Relaxed structures: LaYb3S6

In LaYb3S6, one S atom in 24 (site 1 of 6) was replaced by Cl or As. All runs used one cell of 40 atoms, in which the atoms and the lattice relaxed.

LaYb3S6 (P21/m), relaxed in r2SCAN:
{"group": "P2_1/m", "cell": {"a": 10.967, "b": 3.989, "c": 11.291, "beta": 108.47}, "sites": [["La", "2e", 0.0537, 0.75, 0.1988], ["S", "2e", 0.0813, 0.25, 0.4077], ["S", "2e", 0.1178, 0.75, 0.9615], ["S", "2e", 0.1968, 0.25, 0.7478], ["S", "2e", 0.271, 0.25, 0.2325], ["S", "2e", 0.391, 0.75, 0.5528], ["S", "2e", 0.4764, 0.75, 0.1083], ["Yb", "2e", 0.1618, 0.75, 0.5857], ["Yb", "2e", 0.3156, 0.25, 0.0007], ["Yb", "2e", 0.4479, 0.75, 0.3352]]}

LaYb3S6 (P21/m), relaxed in PBEsol:
{"group": "P2_1/m", "cell": {"a": 10.803, "b": 3.935, "c": 11.16, "beta": 108.79}, "sites": [["La", "2e", 0.055, 0.75, 0.1993], ["S", "2e", 0.0833, 0.25, 0.4071], ["S", "2e", 0.1183, 0.75, 0.9622], ["S", "2e", 0.196, 0.25, 0.749], ["S", "2e", 0.271, 0.25, 0.2333], ["S", "2e", 0.3886, 0.75, 0.5494], ["S", "2e", 0.4807, 0.75, 0.1097], ["Yb", "2e", 0.1606, 0.75, 0.5857], ["Yb", "2e", 0.3164, 0.25, 0.0022], ["Yb", "2e", 0.4499, 0.75, 0.3351]]}

Cl substituting for S (site 1 of 6) in LaYb3S6 (P21/m), 1 in 24, relaxed in r2SCAN:
40
Lattice="0 -7.9824 0 11.3132 0 -0.2638 -3.2997 3.9912 10.4973" pbc="T T T"
La 2.061 -4.989 0.519
La 2.08 -0.998 0.531
S 4.339 -6.98 0.731
S 4.339 -2.998 0.731
S 10.472 -4.989 1.011
S 10.481 -0.998 0.984
Yb 6.095 -4.989 1.522
Yb 6.076 -0.998 1.535
S 7.801 -6.993 1.862
S 7.801 -2.985 1.862
S 1.729 -2.989 2.785
S 1.729 0.994 2.785
Yb 10.256 -2.955 3.021
Yb 10.256 0.96 3.021
S 5.052 -4.989 3.959
S 4.964 -0.998 3.952
Yb 2.449 -4.989 4.575
Yb 2.322 -0.998 4.611
Cl -0.235 -4.989 4.94
S -0.344 -0.998 4.969
S 8.398 -3.035 5.281
S 8.398 1.039 5.281
Yb 5.73 -2.979 5.619
Yb 5.73 0.984 5.619
S 3.065 -2.997 6.27
S 3.065 1.001 6.27
Yb 9.036 -0.998 6.915
Yb 8.958 -4.989 7.044
S 6.241 -4.989 7.458
S 6.278 -0.998 7.467
S 0.164 2.993 8.341
S 0.18 -0.998 8.37
Yb 1.898 -2.998 8.671
Yb 1.898 1.002 8.671
S -2.503 -2.988 9.28
S -2.503 0.993 9.28
S 3.654 -0.998 9.474
S 3.651 2.993 9.482
La 5.916 -2.99 9.723
La 5.916 0.994 9.723

Cl substituting for S (site 1 of 6) in LaYb3S6 (P21/m), 1 in 24, relaxed in PBEsol:
40
Lattice="0 -7.8757 0 11.1763 0 -0.2673 -3.2668 3.9379 10.3358" pbc="T T T"
La 2.036 -4.922 0.519
La 2.053 -0.984 0.528
S 4.274 -6.886 0.736
S 4.274 -2.959 0.736
S 10.35 -4.922 0.988
S 10.36 -0.984 0.964
Yb 6.021 -4.922 1.481
Yb 6.003 -0.984 1.496
S 7.719 -6.899 1.82
S 7.719 -2.946 1.82
S 1.712 -2.949 2.736
S 1.712 0.98 2.736
Yb 10.14 -2.918 2.975
Yb 10.14 0.949 2.975
S 4.971 -4.922 3.88
S 4.877 -0.984 3.868
Yb 2.406 -4.922 4.515
Yb 2.283 -0.984 4.556
Cl -0.242 -4.922 4.905
S -0.343 -0.984 4.93
S 8.288 -2.994 5.154
S 8.288 1.025 5.154
Yb 5.66 -2.938 5.513
Yb 5.66 0.97 5.513
S 3.046 -2.958 6.19
S 3.046 0.989 6.19
Yb 8.915 -0.984 6.794
Yb 8.843 -4.922 6.91
S 6.149 -4.922 7.342
S 6.189 -0.984 7.348
S 0.161 -0.984 8.247
S 0.145 2.953 8.231
Yb 1.87 -2.958 8.548
Yb 1.87 0.989 8.548
S -2.482 -2.947 9.129
S -2.482 0.978 9.129
S 3.618 -0.984 9.304
S 3.614 2.953 9.315
La 5.84 -2.951 9.557
La 5.84 0.982 9.557

As substituting for S (site 1 of 6) in LaYb3S6 (P21/m), 1 in 24, relaxed in r2SCAN:
40
Lattice="0 -8.0309 0 11.3377 0 -0.3963 -3.4246 4.0155 10.6713" pbc="T T T"
S 4.282 -7.089 0.587
La 2.098 -5.019 0.587
S 4.282 -2.949 0.587
La 2.053 -1.004 0.827
S 10.476 -1.004 0.806
S 10.482 -5.019 0.897
Yb 6.091 -5.019 1.417
Yb 6.057 -1.004 1.449
S 7.786 -7.038 1.773
S 7.786 -3 1.773
Yb 10.272 -2.882 2.742
Yb 10.272 0.874 2.742
S 1.671 -3.077 2.913
S 1.671 1.069 2.913
S 5.05 -5.019 3.903
S 4.946 -1.004 3.903
Yb 2.533 -5.019 4.677
Yb 2.278 -1.004 4.728
S -0.423 -1.004 4.969
S 8.665 -3.332 5.342
S 8.665 1.324 5.342
As -1.128 -5.019 5.551
Yb 5.673 -2.996 5.576
Yb 5.673 0.988 5.576
S 3.095 -2.994 6.338
S 3.095 0.986 6.338
Yb -2.148 -1.004 7.305
S 6.425 -1.004 7.345
S 0.055 -5.019 7.51
S 6.015 -5.019 7.516
Yb 8.595 -5.019 7.552
S 0.132 -1.004 8.519
Yb 1.827 -2.994 8.692
Yb 1.827 0.986 8.692
S 3.575 -1.004 9.511
S 3.482 3.012 9.54
S -2.558 -3.012 9.586
S -2.558 1.004 9.586
La 5.766 -2.984 9.748
La 5.766 0.976 9.748

As substituting for S (site 1 of 6) in LaYb3S6 (P21/m), 1 in 24, relaxed in PBEsol:
40
Lattice="0 -7.9321 0 11.1676 0 -0.3867 -3.3724 3.966 10.4363" pbc="T T T"
S 4.21 -7.004 0.614
La 2.074 -4.958 0.638
S 4.21 -2.911 0.614
La 2.021 -0.992 0.841
S 10.31 -0.992 0.772
S 10.327 -4.958 0.869
Yb 5.979 -4.958 1.394
Yb 5.974 -0.992 1.4
S 7.67 -6.942 1.72
S 7.67 -2.973 1.72
Yb 10.122 -2.842 2.689
Yb 10.122 0.859 2.689
S 1.651 -3.045 2.9
S 1.651 1.062 2.9
S 4.838 -4.958 3.795
S 4.83 -0.992 3.787
Yb 2.365 -4.958 4.749
Yb 2.244 -0.992 4.672
S -0.418 -0.992 4.911
S 8.48 -3.243 5.179
S 8.48 1.26 5.179
As -1.153 -4.958 5.309
Yb 5.633 -2.974 5.394
Yb 5.633 0.991 5.394
S 3.137 -2.921 6.269
S 3.137 0.938 6.269
S 0.201 -4.958 7.194
Yb -2.144 -0.992 7.167
S 6.302 -0.992 7.187
S 5.958 -4.958 7.322
Yb 8.53 -4.958 7.337
S 0.113 -0.992 8.381
Yb 1.782 -2.966 8.519
Yb 1.782 0.983 8.519
S 3.511 -0.992 9.296
S 3.455 2.975 9.3
S -2.491 -2.974 9.37
S -2.491 0.991 9.37
La 5.682 -2.943 9.485
La 5.682 0.96 9.485
